Relaxed structures: MgZnO2

The crystal structure of MgZnO2 was changed from Fmm2 to R-3m or P3m1. The composition was held, and the atoms and the lattice relaxed within each structure's symmetry.

MgZnO2 (Fmm2), relaxed in PBEsol (VASP):
{"group": "Fmm2", "cell": {"a": 6.449, "b": 12.878, "c": 9.139}, "sites": [["Mg", "8b", 0.25, 0.25, 0.0021], ["Mg", "8c", 0, 0.1247, 0.2496], ["O", "4a", 0, 0, 0.1257], ["O", "4a", 0, 0, 0.6243], ["O", "8c", 0, 0.2491, 0.1248], ["O", "16e", 0.2485, 0.1261, 0.375], ["Zn", "8c", 0, 0.1253, 0.7505], ["Zn", "8d", 0.2475, 0, 0.9981]]}

MgZnO2 (Fmm2), relaxed in vdW-DF-cx (SIESTA):
{"group": "Fmm2", "cell": {"a": 6.507, "b": 12.986, "c": 9.227}, "sites": [["Mg", "8b", 0.25, 0.25, 0.0021], ["Mg", "8c", 0, 0.1246, 0.2497], ["O", "4a", 0, 0, 0.1253], ["O", "4a", 0, 0, 0.6237], ["O", "8c", 0, 0.2496, 0.1252], ["O", "16e", 0.249, 0.1259, 0.3749], ["Zn", "8c", 0, 0.1249, 0.7504], ["Zn", "8d", 0.2474, 0, 0.9982]]}

MgZnO2 (R-3m), relaxed in vdW-DF-cx (SIESTA):
{"group": "R-3m", "cell": {"a": 3.028, "c": 14.705}, "sites": [["Mg", "3a", 0, 0, 0], ["O", "6c", 0, 0, 0.252], ["Zn", "3b", 0, 0, 0.5]]}

MgZnO2 (P3m1), relaxed in vdW-DF-cx (SIESTA):
{"group": "P3m1", "cell": {"a": 3.307, "c": 5.132}, "sites": [["Mg", "1b", "1/3", "2/3", 0.494], ["O", "1b", "1/3", "2/3", 0.8863], ["O", "1c", "2/3", "1/3", 0.3905], ["Zn", "1c", "2/3", "1/3", 0.0012]]}
